Relaxed structures: In4SiS3

The Si and S atoms of In4SiS3 were arranged in different patterns on the sites that they share. All patterns used one cell of 16 atoms with 8 of these sites, and the atoms and the lattice relaxed.

In4SiS3 (Fmmm), relaxed in r2SCAN:
{"group": "Fmmm", "cell": {"a": 7.901, "b": 7.902, "c": 11.178}, "sites": [["In", "8e", 0.25, 0.25, 0], ["In", "8i", 0, 0, 0.2444], ["S", "4b", 0, 0, 0.5], ["S", "8f", 0.25, 0.25, 0.25], ["Si", "4a", 0, 0, 0]]}

In4SiS3 (Fmmm), relaxed in PBEsol:
{"group": "Fmmm", "cell": {"a": 7.848, "b": 7.85, "c": 11.061}, "sites": [["In", "8e", 0.25, 0.25, 0], ["In", "8i", 0, 0, 0.246], ["S", "4b", 0, 0, 0.5], ["S", "8f", 0.25, 0.25, 0.25], ["Si", "4a", 0, 0, 0]]}

In4SiS3 (started in Fmmm), relaxed in r2SCAN+D4:
{"group": "I4/mmm", "cell": {"a": 5.565, "c": 11.13}, "sites": [["In", "4c", 0, 0.5, 0], ["In", "4e", 0, 0, 0.2446], ["S", "2b", 0, 0, 0.5], ["S", "4d", 0, 0.5, 0.25], ["Si", "2a", 0, 0, 0]]}

In4SiS3 (Cmmm), relaxed in r2SCAN:
{"group": "Cmmm", "cell": {"a": 8.024, "b": 11.25, "c": 3.897}, "sites": [["In", "4h", 0.2413, 0, 0.5], ["In", "4i", 0, 0.2415, 0], ["S", "2b", 0, 0.5, 0], ["S", "4f", 0.25, 0.25, 0.5], ["Si", "2a", 0, 0, 0]]}

In4SiS3 (Cmmm), relaxed in PBEsol:
{"group": "Cmmm", "cell": {"a": 7.998, "b": 11.134, "c": 3.852}, "sites": [["In", "4h", 0.2428, 0, 0.5], ["In", "4i", 0, 0.2427, 0], ["S", "2b", 0, 0.5, 0], ["S", "4f", 0.25, 0.25, 0.5], ["Si", "2a", 0, 0, 0]]}

In4SiS3 (Cmmm), relaxed in r2SCAN+D4:
{"group": "Cmmm", "cell": {"a": 7.995, "b": 11.198, "c": 3.88}, "sites": [["In", "4h", 0.2413, 0, 0.5], ["In", "4i", 0, 0.2417, 0], ["S", "2b", 0, 0.5, 0], ["S", "4f", 0.25, 0.25, 0.5], ["Si", "2a", 0, 0, 0]]}

In4SiS3 (P2/c), relaxed in PBEsol:
{"group": "P2/c", "cell": {"a": 6.751, "b": 7.93, "c": 6.789, "beta": 109.11}, "sites": [["In", "4g", 0.2345, 0.3825, 0.9908], ["In", "4g", 0.2451, 0.1292, 0.4975], ["S", "2e", 0, 0.1172, 0.75], ["S", "2f", 0.5, 0.1018, 0.25], ["S", "2f", 0.5, 0.3694, 0.75], ["Si", "2e", 0, 0.3619, 0.25]]}

In4SiS3 (P2/c), relaxed in r2SCAN+D4:
{"group": "P2/c", "cell": {"a": 6.763, "b": 7.998, "c": 6.812, "beta": 108.96}, "sites": [["In", "4g", 0.2313, 0.385, 0.9886], ["In", "4g", 0.2454, 0.1295, 0.4966], ["S", "2e", 0, 0.1165, 0.75], ["S", "2f", 0.5, 0.0958, 0.25], ["S", "2f", 0.5, 0.3682, 0.75], ["Si", "2e", 0, 0.3589, 0.25]]}

In4SiS3 (Pmmm), relaxed in r2SCAN:
{"group": "Pmmm", "cell": {"a": 3.904, "b": 5.556, "c": 8.112}, "sites": [["In", "1e", 0, 0.5, 0], ["In", "1g", 0, 0.5, 0.5], ["In", "2s", 0.5, 0, 0.2399], ["S", "1c", 0, 0, 0.5], ["S", "2t", 0.5, 0.5, 0.2765], ["Si", "1a", 0, 0, 0]]}

In4SiS3 (Pmmm), relaxed in PBEsol (doubtful: it relaxed to a cell whose proportions differ from the given one's by over 8%):
{"group": "Pmmm", "cell": {"a": 3.863, "b": 5.51, "c": 8.049}, "sites": [["In", "1e", 0, 0.5, 0], ["In", "1g", 0, 0.5, 0.5], ["In", "2s", 0.5, 0, 0.2425], ["S", "1c", 0, 0, 0.5], ["S", "2t", 0.5, 0.5, 0.2717], ["Si", "1a", 0, 0, 0]]}

In4SiS3 (Pmmm), relaxed in r2SCAN+D4:
{"group": "Pmmm", "cell": {"a": 3.891, "b": 5.529, "c": 8.071}, "sites": [["In", "1e", 0, 0.5, 0], ["In", "1g", 0, 0.5, 0.5], ["In", "2s", 0.5, 0, 0.2397], ["S", "1c", 0, 0, 0.5], ["S", "2t", 0.5, 0.5, 0.2755], ["Si", "1a", 0, 0, 0]]}
